Computed properties of AgCuAl2 (I-4m2)

AgCuAl2 was built from CoCuAl2 (Imm2) by replacing Co by Ag.

The geometry is from PBEsol (420 eV cutoff) under symmetry constraints. Values from the hybrid HSE06 follow a separate relaxation.

Computing times, on virtual CPUs of a shared AMD EPYC server
Method | k-points | One run
PBEsol | 11×11×11 | 43 s on 1 CPU
r2SCAN | 11×11×11 | 68 s on 1 CPU
HSEsol | 9×9×9 | 57 s on 4 CPUs
HSE06 | 9×9×9 | 64 s on 4 CPUs
One run is the wall time to compute the 4-atom cell from scratch, at fixed geometry with those k-points, plus any analysis of its bands, orbitals and charges, which differs between methods.

PBEsol: This metal's shear constants change too much with the k-mesh or smearing to give. The plasma energy is the unscreened one, from the bands' slopes on the Fermi surface, which was sampled on a fine grid of its own, and not on the k-mesh. It is not the plasmon's energy, which is shifted by transitions between bands. Among metals that have been measured, Drude fits to optical data mostly come within 10% of such values for simple and noble metals. They are up to about 40% lower for transition metals and their compounds, and lower still for strongly correlated ones. The mean over directions is a root mean square. The resistivity is only the part that phonons cause in a perfect, ordered crystal, by the Boltzmann equation with harmonic phonons and no thermal expansion. In tests, half of 74 compounds measured 1.1 to 2 times r2SCAN's value, or 1.2 to 2.1 times PBEsol's, in part from their defects. A quarter measured more, carbides often several times as much, and a few about a third less than was computed. The mean over directions is the inverse of the mean conductivity, and is near a polycrystal's value. HSE06 tends to make a metal's bands too wide and its moments too large, so a GGA is often nearer to measurement.

Formation energy (eV/atom): PBEsol gives −0.057, HSE06 gives −0.031
Volume per atom (Å³): PBEsol gives 14.72, HSE06 gives 15.22
Resistivity from phonons at 300 K (mean over directions), in μΩ cm: PBEsol gives 8.8
Drude plasma energy (mean over directions), in eV: PBEsol gives 7.99

It has no band gap in PBEsol. It has none in HSEsol or HSE06 either. The force field EAM has no result, as it relaxes the parent to another structure.

At 0 K, PBEsol finds no imaginary vibration in a supercell of 256 atoms.

data_AgCuAl2
_symmetry_space_group_name_H-M 'I-4m2'
_symmetry_Int_Tables_number 119
_cell_length_a 3.845
_cell_length_b 3.845
_cell_length_c 7.966
_cell_angle_alpha 90
_cell_angle_beta 90
_cell_angle_gamma 90
loop_
_atom_site_label
_atom_site_fract_x
_atom_site_fract_y
_atom_site_fract_z
Al1 0 0 0
Al2 0 0.5 0.25
Ag1 0 0 0.5
Cu1 0.5 0 0.25